Relaxed structures: La8As3PS4

In La8As3PS4, one S atom in 8 (site 2 of 2) was replaced by N, Se or Te. All runs used one cell of 32 atoms, in which the atoms and the lattice relaxed.

La8As3PS4 (R-3m), relaxed in r2SCAN:
{"group": "R-3m", "cell": {"a": 8.553, "c": 20.792}, "sites": [["As", "9d", 0, 0.5, 0.5], ["La", "6c", 0, 0, 0.2506], ["La", "18h", 0.0038, 0.5019, 0.2497], ["P", "3b", 0, 0, 0.5], ["S", "3a", 0, 0, 0], ["S", "9e", 0, 0.5, 0]]}

La8As3PS4 (R-3m), relaxed in PBEsol:
{"group": "R-3m", "cell": {"a": 8.438, "c": 20.466}, "sites": [["As", "9d", 0, 0.5, 0.5], ["La", "6c", 0, 0, 0.2514], ["La", "18h", 0.0039, 0.5019, 0.2504], ["P", "3b", 0, 0, 0.5], ["S", "3a", 0, 0, 0], ["S", "9e", 0, 0.5, 0]]}

N substituting for S (site 2 of 2) in La8As3PS4 (R-3m), 1 in 8, relaxed in r2SCAN:
{"group": "C2/m", "cell": {"a": 14.728, "b": 8.511, "c": 14.605, "beta": 109.67}, "sites": [["As", "4i", 0.2472, 0.5, 0.7416], ["As", "8j", 0.0004, 0.2498, 0.2513], ["La", "4i", 0.1177, 0, 0.3855], ["La", "4i", 0.1258, 0.5, 0.8726], ["La", "4i", 0.1264, 0, 0.8737], ["La", "4i", 0.1274, 0.5, 0.3764], ["La", "8j", 0.1175, 0.2319, 0.6159], ["La", "8j", 0.1281, 0.2504, 0.1288], ["N", "2c", 0, 0, 0.5], ["P", "4i", 0.2491, 0, 0.7485], ["S", "2a", 0, 0, 0], ["S", "2b", 0, 0.5, 0], ["S", "2d", 0, 0.5, 0.5], ["S", "4e", 0.25, 0.25, 0], ["S", "4f", 0.25, 0.25, 0.5]]}

N substituting for S (site 2 of 2) in La8As3PS4 (R-3m), 1 in 8, relaxed in PBEsol:
{"group": "C2/m", "cell": {"a": 14.528, "b": 8.396, "c": 14.389, "beta": 109.7}, "sites": [["As", "4i", 0.247, 0.5, 0.741], ["As", "8j", 0.0003, 0.2498, 0.2511], ["La", "4i", 0.1182, 0, 0.386], ["La", "4i", 0.1261, 0.5, 0.8739], ["La", "4i", 0.1268, 0, 0.8749], ["La", "4i", 0.1276, 0.5, 0.3773], ["La", "8j", 0.1174, 0.2322, 0.6153], ["La", "8j", 0.1276, 0.2506, 0.1276], ["N", "2c", 0, 0, 0.5], ["P", "4i", 0.2492, 0, 0.7486], ["S", "2a", 0, 0, 0], ["S", "2b", 0, 0.5, 0], ["S", "2d", 0, 0.5, 0.5], ["S", "4e", 0.25, 0.25, 0], ["S", "4f", 0.25, 0.25, 0.5]]}

Se substituting for S (site 2 of 2) in La8As3PS4 (R-3m), 1 in 8, relaxed in r2SCAN:
{"group": "C2/m", "cell": {"a": 14.844, "b": 8.568, "c": 14.757, "beta": 109.58}, "sites": [["As", "4i", 0.249, 0, 0.2471], ["As", "8j", 0.0001, 0.2502, 0.7506], ["La", "4i", 0.1252, 0.5, 0.8769], ["La", "4i", 0.1265, 0.5, 0.374], ["La", "4i", 0.1268, 0, 0.3733], ["La", "4i", 0.1269, 0, 0.8748], ["La", "8j", 0.1256, 0.2535, 0.1245], ["La", "8j", 0.1282, 0.2507, 0.6281], ["P", "4i", 0.2496, 0.5, 0.2494], ["S", "2a", 0, 0, 0], ["S", "2b", 0, 0.5, 0], ["S", "2d", 0, 0.5, 0.5], ["S", "4e", 0.25, 0.25, 0], ["S", "4f", 0.25, 0.25, 0.5], ["Se", "2c", 0, 0, 0.5]]}

Se substituting for S (site 2 of 2) in La8As3PS4 (R-3m), 1 in 8, relaxed in PBEsol:
{"group": "C2/m", "cell": {"a": 14.645, "b": 8.453, "c": 14.529, "beta": 109.62}, "sites": [["As", "4i", 0.2489, 0, 0.2468], ["As", "8j", 0.0001, 0.2502, 0.7505], ["La", "4i", 0.1256, 0.5, 0.8781], ["La", "4i", 0.1269, 0.5, 0.3751], ["La", "4i", 0.1272, 0, 0.8758], ["La", "4i", 0.1273, 0, 0.3743], ["La", "8j", 0.1252, 0.2535, 0.1234], ["La", "8j", 0.128, 0.2508, 0.6271], ["P", "4i", 0.2496, 0.5, 0.2494], ["S", "2a", 0, 0, 0], ["S", "2b", 0, 0.5, 0], ["S", "2d", 0, 0.5, 0.5], ["S", "4e", 0.25, 0.25, 0], ["S", "4f", 0.25, 0.25, 0.5], ["Se", "2c", 0, 0, 0.5]]}

Te substituting for S (site 2 of 2) in La8As3PS4 (R-3m), 1 in 8, relaxed in r2SCAN:
{"group": "C2/m", "cell": {"a": 14.902, "b": 8.599, "c": 14.833, "beta": 109.54}, "sites": [["As", "4i", 0.2472, 0, 0.2416], ["As", "8j", 0.0004, 0.2508, 0.7516], ["La", "4i", 0.1251, 0.5, 0.8784], ["La", "4i", 0.1262, 0.5, 0.3734], ["La", "4i", 0.127, 0, 0.875], ["La", "4i", 0.1293, 0, 0.3688], ["La", "8j", 0.1247, 0.2545, 0.123], ["La", "8j", 0.1318, 0.2566, 0.6326], ["P", "4i", 0.2487, 0.5, 0.2482], ["S", "2a", 0, 0, 0], ["S", "2b", 0, 0.5, 0], ["S", "2d", 0, 0.5, 0.5], ["S", "4e", 0.25, 0.25, 0], ["S", "4f", 0.25, 0.25, 0.5], ["Te", "2c", 0, 0, 0.5]]}

Te substituting for S (site 2 of 2) in La8As3PS4 (R-3m), 1 in 8, relaxed in PBEsol:
{"group": "C2/m", "cell": {"a": 14.702, "b": 8.483, "c": 14.598, "beta": 109.59}, "sites": [["As", "4i", 0.247, 0, 0.241], ["As", "8j", 0.0003, 0.2506, 0.7515], ["La", "4i", 0.1254, 0.5, 0.8796], ["La", "4i", 0.1267, 0.5, 0.3746], ["La", "4i", 0.1274, 0, 0.8761], ["La", "4i", 0.13, 0, 0.3698], ["La", "8j", 0.1242, 0.2546, 0.1218], ["La", "8j", 0.1316, 0.257, 0.6317], ["P", "4i", 0.2488, 0.5, 0.2483], ["S", "2a", 0, 0, 0], ["S", "2b", 0, 0.5, 0], ["S", "2d", 0, 0.5, 0.5], ["S", "4e", 0.25, 0.25, 0], ["S", "4f", 0.25, 0.25, 0.5], ["Te", "2c", 0, 0, 0.5]]}
